Relaxed structures: ZnCdO2

Hydrostatic pressure was applied to ZnCdO2. The atoms and the lattice relaxed at each pressure.

ZnCdO2 (P4/mmm), at 3 GPa, relaxed in PBEsol (VASP):
{"group": "P4/mmm", "cell": {"a": 3.186, "c": 4.492}, "sites": [["Cd", "1d", 0.5, 0.5, 0.5], ["O", "1b", 0, 0, 0.5], ["O", "1c", 0.5, 0.5, 0], ["Zn", "1a", 0, 0, 0]]}

ZnCdO2 (P4/mmm), at 6 GPa, relaxed in PBEsol (VASP):
{"group": "P4/mmm", "cell": {"a": 3.168, "c": 4.468}, "sites": [["Cd", "1d", 0.5, 0.5, 0.5], ["O", "1b", 0, 0, 0.5], ["O", "1c", 0.5, 0.5, 0], ["Zn", "1a", 0, 0, 0]]}

ZnCdO2 (P4/mmm), at 12 GPa, relaxed in PBEsol (VASP):
{"group": "P4/mmm", "cell": {"a": 3.137, "c": 4.425}, "sites": [["Cd", "1d", 0.5, 0.5, 0.5], ["O", "1b", 0, 0, 0.5], ["O", "1c", 0.5, 0.5, 0], ["Zn", "1a", 0, 0, 0]]}
